Relaxed structures: Ag2YInTe4

In Ag2YInTe4, every Te atom was replaced by S or Se. Each began in the structure of Ag2YInTe4, and the atoms and the lattice relaxed within its symmetry.

Ag2YInTe4 (I-4), relaxed in LDA (VASP):
{"group": "I-4", "cell": {"a": 6.383, "c": 13.069}, "sites": [["Ag", "2a", 0, 0, 0], ["Ag", "2d", 0, 0.5, 0.75], ["In", "2c", 0, 0.5, 0.25], ["Te", "8g", 0.2334, 0.2404, 0.8709], ["Y", "2b", 0, 0, 0.5]]}
